Trigonal In2ZrN2 from first principles

In2ZrN2 was modelled from Sc2ZrN2 (R-3m) by replacing Sc by In.

Our DFT code relaxed the cell in r2SCAN+D3(BJ), with our DFT code's soft PAW datasets, plane waves to 500 eV, Gaussian smearing of 0.1 eV. That geometry also served for RPA@r2SCAN (VASP). A copy was also relaxed with the hybrid HSE06+D3(BJ) (our DFT code) and rVV10 (our DFT code).

Computing times, on virtual CPUs of a shared AMD EPYC server
Method | k-points | One run
r2SCAN+D3(BJ) (our DFT code) | 13×13×13 | 88 s on 1 CPU
rVV10 (our DFT code) | 13×13×13 | 56 s on 1 CPU
r2SCAN+rVV10 (VASP) | 13×13×13 | not given
HSE06+D3(BJ) (our DFT code) | 12×12×12 | 44 s on 12 CPUs
RPA@r2SCAN (VASP) | n/a | not given
One run is the wall time to compute the 5-atom cell from scratch, at fixed geometry with those k-points, plus any analysis of its bands, orbitals and charges, which differs between methods. The RPA's time for a cell covers about twenty starts of its program, on the primitive cell and several k-meshes, which count as one run.

The RPA's numerical error is about 5 meV per atom in a crystal with a clear gap and 15 in one without, or at times three times that, so it doesn't resolve smaller differences. HSE06+D3(BJ) (our DFT code): In tests on layered crystals, this functional made a layer's own lattice about 1% too small, and put the layers about 3% too close. A review of the runs doubts the band gap from HSE06+D3(BJ) (our DFT code), as the k-points may have missed a band edge, or a crossing of bands.

Property | r2SCAN+D3(BJ) | HSE06+D3(BJ) | rVV10 | RPA@r2SCAN
Band gap (eV) | 0.32 | 0.42 | 0.38 | n/a
Formation energy (eV/atom) | −0.718 | −0.619 | −0.622 | −0.610
Volume per atom (Å³) | 17.44 | 16.19 | 18.32 | n/a
Bulk modulus (GPa) | n/a | n/a | 49 | n/a
Harmonic-mean electron mass (m_e) | 1.171 | 0.302 | 2.043 | n/a
Harmonic-mean hole mass (m_e) | 0.15 | n/a | 0.20 | n/a
Shear modulus (GPa) | n/a | n/a | 23 | n/a

In r2SCAN+D3(BJ) the gap is direct; the valence edge is mainly In s and N p; the conduction edge is mainly In p and N p.

At 0 K, r2SCAN+D3(BJ) finds no imaginary vibration at the zone centre.

The crystal is trigonal (R-3m). Its primitive cell in POSCAR format:
In2ZrN2
1.0
-3.2735 0 0
1.6368 -2.835 0
1.6368 0.945 9.3984
N In Zr
2 2 1
Direct
0.7501 0.3751 0.1252
0.2499 0.6249 0.8748
0.4618 0.2309 0.6928
0.5382 0.7691 0.3072
0 0 0

Zr has 6 N at 2.23 Å; In has 3 N at 2.55 Å.